Relaxed structures: TaMnRu2

In TaMnRu2, a fraction x of the Mn atoms was replaced by Fe. Every composition used one cell of 8 atoms with 2 of these sites, and the atoms and the lattice relaxed.

TaMnRu2 (P4/mmm), spin-polarized, relaxed in PBEsol (our DFT code):
{"group": "P4/mmm", "cell": {"a": 4.247, "c": 3.164}, "sites": [["Mn", "1c", 0.5, 0.5, 0], ["Ru", "2e", 0, 0.5, 0.5], ["Ta", "1a", 0, 0, 0]]}

TaMnRu2 (P4/mmm), spin-polarized, relaxed in GAM (VASP):
{"group": "P4/mmm", "cell": {"a": 4.347, "c": 3.164}, "sites": [["Mn", "1c", 0.5, 0.5, 0], ["Ru", "2e", 0, 0.5, 0.5], ["Ta", "1a", 0, 0, 0]]}

TaMnRu2 (P4/mmm), spin-polarized, relaxed in HSE12s (our DFT code):
{"group": "P4/mmm", "cell": {"a": 4.336, "c": 3.145}, "sites": [["Mn", "1c", 0.5, 0.5, 0], ["Ru", "2e", 0, 0.5, 0.5], ["Ta", "1a", 0, 0, 0]]}

Ta2MnFeRu4 (I4/mmm), spin-polarized, relaxed in GAM (VASP):
{"group": "I4/mmm", "cell": {"a": 6.139, "c": 6.308}, "sites": [["Fe", "2a", 0, 0, 0], ["Mn", "2b", 0, 0, 0.5], ["Ru", "8f", 0.25, 0.25, 0.25], ["Ta", "4c", 0, 0.5, 0]]}

Ta2MnFeRu4 (I4/mmm), spin-polarized, relaxed in HSE06 (our DFT code):
{"group": "I4/mmm", "cell": {"a": 6.113, "c": 6.269}, "sites": [["Fe", "2a", 0, 0, 0], ["Mn", "2b", 0, 0, 0.5], ["Ru", "8f", 0.25, 0.25, 0.25], ["Ta", "4c", 0, 0.5, 0]]}

Ta2MnFeRu4 (I4/mmm), spin-polarized, relaxed in HSE12s (our DFT code):
{"group": "I4/mmm", "cell": {"a": 6.124, "c": 6.253}, "sites": [["Fe", "2a", 0, 0, 0], ["Mn", "2b", 0, 0, 0.5], ["Ru", "8f", 0.25, 0.25, 0.25], ["Ta", "4c", 0, 0.5, 0]]}

TaFeRu2 (P4/mmm), spin-polarized, relaxed in PBEsol (our DFT code):
{"group": "P4/mmm", "cell": {"a": 3.843, "c": 3.71}, "sites": [["Fe", "1c", 0.5, 0.5, 0], ["Ru", "2e", 0, 0.5, 0.5], ["Ta", "1a", 0, 0, 0]]}
